Relaxed structures: PbGe2SiO8

The amount of N in PbGe2SiO8 was varied, by putting it in place of one O atom (site 4 of 4) in cells of 24 and 12 atoms. In each cell the atoms and the lattice relaxed.

N substituting for O (site 4 of 4) in PbGe2SiO8 (C2), 6.25% N, spin-polarized, relaxed in PBE (Quantum ESPRESSO):
24
Lattice="7.1195 0.0023 -0.0205 -0.0023 -7.1506 -0.032 -3.4996 3.5392 -7.7339" pbc="T T T"
Si -3.49 2.317 -7.732
O -1.243 -0.333 -7.434
O 2.388 3.32 -7.379
O 0.313 -2.21 -6.447
O 3.925 1.41 -6.426
Ge 1.301 -3.617 -6.039
Ge -2.25 -0.035 -6.02
O 3.75 -1.404 -5.833
O 0.275 2.094 -5.824
O 1.972 -3.462 -4.403
O -1.517 0.07 -4.413
Pb 3.532 -2.121 -3.897
Pb 0.025 1.419 -3.865
O 5.115 -3.449 -3.379
O 1.624 0.06 -3.391
O 3.446 -1.387 -1.952
N -0.025 -4.935 -1.876
Ge 5.831 -3.521 -1.763
Ge 2.326 -0.008 -1.768
O 3.258 -5.709 -1.407
O -0.348 -2.082 -1.351
O 4.815 -3.872 -0.369
O 1.3 -0.291 -0.365
Si 3.532 -4.84 -0.044

N substituting for O (site 4 of 4) in PbGe2SiO8 (C2), 12.5% N, spin-polarized, relaxed in PBE (Quantum ESPRESSO):
12
Lattice="3.5841 -3.6099 -0.0483 3.5727 3.5989 0.0158 -0.0721 0.0703 7.7352" pbc="T T T"
O 5.905 -0.273 0.327
O 3.858 1.397 1.303
Ge 4.834 -0.021 1.707
O 3.775 -1.435 1.893
O 5.529 0.135 3.329
Pb 3.487 -2.097 3.848
O 1.507 0.149 4.364
N 3.505 -1.291 5.863
Ge 2.225 0.106 5.975
O 3.146 1.566 6.366
O 1.212 -0.254 7.373
Si 3.489 2.407 7.736
